Computed properties of YLu3O3S3 (Pm)

YLu3O3S3 was modelled from Y4O3S3 (Pm; itself made from La2O3 by substitution) by replacing 75% of the Y by Lu in an ordered pattern.

How was it computed?
The geometry is from PBEsol (VASP, 520 eV cutoff) under symmetry constraints. Single-point runs followed with r2SCAN (VASP). Values from the machine-learned potential MACE-MPA-0 follow a separate relaxation.

Computing times, on virtual CPUs of a shared server
Method | k-points | One run
PBEsol (VASP) | 4×7×3 | 3.1 min on 2 CPUs
r2SCAN (VASP) | 4×7×3 | 7.3 min on 2 CPUs
MACE-MPA-0 | n/a | under 1 s on 1 CPU
One run is the wall time to compute the 10-atom cell from scratch, at fixed geometry with those k-points, plus any analysis of its bands, orbitals and charges, which differs between methods.

The formation energy's elemental references include the S8 molecule.

What does the calculation predict?
Property | Method and value
Band gap (eV) | PBEsol gives 2.06, r2SCAN gives 2.57
Formation energy (eV/atom) | PBEsol gives −2.804, MACE-MPA-0 gives −2.863
Volume per atom (Å³) | PBEsol gives 17.81, MACE-MPA-0 gives 19.00
Bulk modulus (GPa) | MACE-MPA-0 gives 63
Harmonic-mean electron mass (m_e) | PBEsol gives 0.699

In PBEsol the gap is nearly direct; the valence edge is mainly S p.

What is known of its stability?
At 0 K, MACE-MPA-0 finds no imaginary vibration in a supercell of 40 atoms.

Where are the atoms?
The crystal is monoclinic, Pm (No. 6), with a = 6.396 Å, b = 3.708 Å, c = 7.533 Å, β = 94.6°. Its sites are O 1a (0.067, 0, 0.933), 1a (0.617, 0, 0.682), 1b (0.375, 1/2, 0.844); S 1b (0.774, 1/2, 0.160), 1a (0.321, 0, 0.322), 1b (0.967, 1/2, 0.564); Lu 1b (0.184, 1/2, 0.075), 1a (0.724, 0, 0.402), 1b (0.710, 1/2, 0.818); Y 1a (0.261, 0, 0.699). Y has 4 O at 2.23 to 2.29 and 3 S at 2.77 to 2.89 Å.